Trigonal Ga2O6BrCl from first principles

This crystal was built from TlO3Cl (R3m) by replacing 50% of the Cl by Br in an ordered pattern, then replacing Tl by Ga.

Method
Structure relaxed by HSE06 in our DFT code. Relaxed separately: r2SCAN (our DFT code) and the hybrid r2SCAN0+SOC (our DFT code).

Computing times, on virtual CPUs of a shared AMD EPYC server
Method | k-points | One run
HSE06 (our DFT code) | 6×6×6 | 2.7 min on 4 CPUs
r2SCAN (our DFT code) | 6×6×6 | 83 s on 1 CPU
rSCAN (VASP) | 6×6×6 | not given
mTASK (VASP) | 6×6×6 | not given
r2SCAN0+SOC (our DFT code) | 3×3×3 | 4.4 min on 6 CPUs
One run is the wall time to compute the 10-atom cell from scratch, at fixed geometry with those k-points, plus any analysis of its bands, orbitals and charges, which differs between methods. Semilocal runs correct the energies, forces and stresses of r2SCAN0+SOC (our DFT code) for a coarse k-mesh, and a single run's time leaves them out.

The formation energy's elemental references include the Br2 molecule. r2SCAN0 is a global hybrid on r2SCAN. r2SCAN0 typically makes a semiconductor's gap 0.7 eV too wide.

Structure
The crystal is trigonal (R3m). Its primitive cell in POSCAR format:
Ga2O6BrCl
1.0
-5.8474 0 0
-2.9237 -5.064 0
2.9237 -1.688 6.2095
O Br Cl Ga
6 1 1 2
Direct
0.1419 0.9291 0.6589
0.1626 0.4187 0.1518
0.588 0.483 0.6589
0.5705 0.0108 0.1518
0.588 0.9291 0.6589
0.5705 0.4187 0.1518
0.5119 0.7441 0.7678
0.4942 0.2529 0.2412
0.9382 0.0309 0.9072
0.9477 0.5262 0.4215

Properties
Band gap (eV): HSE06 gives 4.19, r2SCAN gives 3.06, r2SCAN0+SOC gives 5.12
Formation energy (eV/atom): HSE06 gives −0.013, r2SCAN gives −0.085
Volume per atom (Å³): HSE06 gives 18.39, r2SCAN gives 16.83, r2SCAN0+SOC gives 16.75
Bulk modulus (GPa): HSE06 gives 12, r2SCAN gives 18
Harmonic-mean electron mass (m_e): r2SCAN gives 0.603
Harmonic-mean hole mass (m_e): r2SCAN gives 2.74

In HSE06 the gap is indirect. The machine-learned potential MACE-MPA-0 disagrees on the formation energy, giving −0.349 eV/atom.

Stability
At 0 K, PBEsol in our DFT code finds no imaginary vibration at the zone centre, though the machine-learned potential MACE-MPA-0 finds it unstable, with imaginary vibration at the zone centre (down to 67i cm⁻¹).